Ni3Tl2SeS (R3m)

Ni3Tl2SeS was derived from Pd3Tl2Se2 (R-3m) by replacing 50% of the Se by S in an ordered pattern, then replacing Pd by Ni.

Our DFT code relaxed the cell in PBEsol, with our DFT code's soft PAW datasets, plane waves to 420 eV, Gaussian smearing of 0.1 eV. That geometry also served for the hybrid HSE06 (VASP). A copy was also relaxed with the machine-learned potential MACE-MPA-0.

Computing times, on virtual CPUs of a shared AMD EPYC server
Method | k-points | One run
PBEsol (our DFT code) | 8×8×8 | 49 s on 1 CPU
r2SCAN (our DFT code) | 8×8×8 | 50 s on 1 CPU
HSE06 (VASP) | 6×6×6 | not given
MACE-MPA-0 | n/a | under 1 s on 1 CPU
PBEsol+DMFT (w2dynamics) | 8×8×8 | not given
One run is the wall time to compute the 7-atom cell from scratch, at fixed geometry with those k-points, plus any analysis of its bands, orbitals and charges, which differs between methods. HSE06 (VASP) takes its exact exchange from every second k-point along each axis. DMFT's k-points and times are for primitive cells, which can have fewer atoms, and one run covers its bands and all the iterations of its loop.

The properties listed below are for a state with no moment on Ni. The formation energy's elemental references include the S8 molecule. HSE06 tends to make a metal's bands too wide and its moments too large, so a GGA is often nearer to measurement. The density of states is a broadened average over interpolated bands, and can be 20% or more from the value at the Fermi level itself.

{"space_group": "R3m (No. 160, hexagonal axes)", "abc_angstrom": [5.435, 5.435, 14.022], "angles": [90, 90, 120], "sites": [["S", "3a", 0, 0, 0.7251], ["Se", "3a", 0, 0, 0.2804], ["Ni", "9b", 0.3371, 0.1686, 0.1636], ["Tl", "3a", 0, 0, 0.9993], ["Tl", "3a", 0, 0, 0.5045]]}

At 0 K, PBEsol finds no imaginary vibration at the zone centre, though MACE-MPA-0 finds it unstable, with imaginary vibration in a supercell of 56 atoms (down to 34i cm⁻¹).

Property | PBEsol | HSE06 | MACE-MPA-0
Formation energy (eV/atom) | −0.279 | n/a | −0.251
Volume per atom (Å³) | 17.08 | n/a | 18.92
Bulk modulus (GPa) | 73 | n/a | 32
Density of states at E_F (states/eV per atom) | 0.67 | 0.20 | n/a
Shear modulus (GPa) | 27 | n/a | 17
Debye temperature from elasticity (K) | 217 | n/a | 175

It has no band gap in PBEsol, and the states at the Fermi level are mainly Ni d. It has none in HSE06 either. BEEF-vdW in the program VASP disagrees on the density of states at E_F, giving 0.88 states/eV per atom. Dynamical mean-field theory (PBEsol+DMFT in w2dynamics; U = 8.5 eV and J = 0.93 eV on Ni d; a static U of 3 eV on S p and 3 eV on Se p) describes the paramagnet at 600 K. Such results depend on U and J, and some true Mott insulators stay metals. The paramagnet is a Fermi liquid. It has a mass enhancement of 1.4 and no large unscreened d moment.